Crystal record: GaAl4P2Sb3 (R3m)

The starting structure is that of AlSb (F-43m), with 2/5 of the Sb replaced by P and 1/5 of the Al replaced by Ga in one ordered arrangement.

The geometry is from PBEsol (VASP, 450 eV cutoff) under symmetry constraints. Values from the machine-learned potential SevenNet-l3i5 follow a separate relaxation.

Computing times, on virtual CPUs of a shared server
Method | k-points | One run
PBEsol (VASP) | 7×7×2 | 2.3 min on 1 CPU
SevenNet-l3i5 | n/a | under 1 s on 1 CPU
One run is the wall time to compute the 10-atom cell from scratch, at fixed geometry with those k-points, plus any analysis of its bands, orbitals and charges, which differs between methods.

The formation energy's elemental references include orthorhombic P.

The crystal is trigonal (R3m). Its primitive cell in JSON:
{"lattice_angstrom": [[2.0769, 3.5973, 0.0], [4.1538, 0.0, 0.0], [-2.0769, -1.1991, -17.0048]], "species": ["Al", "Al", "Al", "Al", "P", "P", "Ga", "Sb", "Sb", "Sb"], "fractional": [[0.0, 0.0, 0.0001], [0.3929, 0.3929, 0.1787], [0.2019, 0.2019, 0.6056], [0.6071, 0.6071, 0.8214], [0.3464, 0.3464, 0.0391], [0.9535, 0.9535, 0.8604], [0.7975, 0.7975, 0.3924], [0.746, 0.746, 0.238], [0.1498, 0.1498, 0.4493], [0.555, 0.555, 0.6649]]}

At 0 K, PBEsol finds no imaginary vibration at the zone centre.

Method | Band gap (eV) | Formation energy (eV/atom) | Volume per atom (Å³) | Bulk modulus (GPa)
PBEsol | 0.24 | −0.220 | 25.41 | 63
SevenNet-l3i5 | n/a | −0.287 | 25.90 | 55

The PBEsol gap is so narrow that the bands may be crossed or inverted.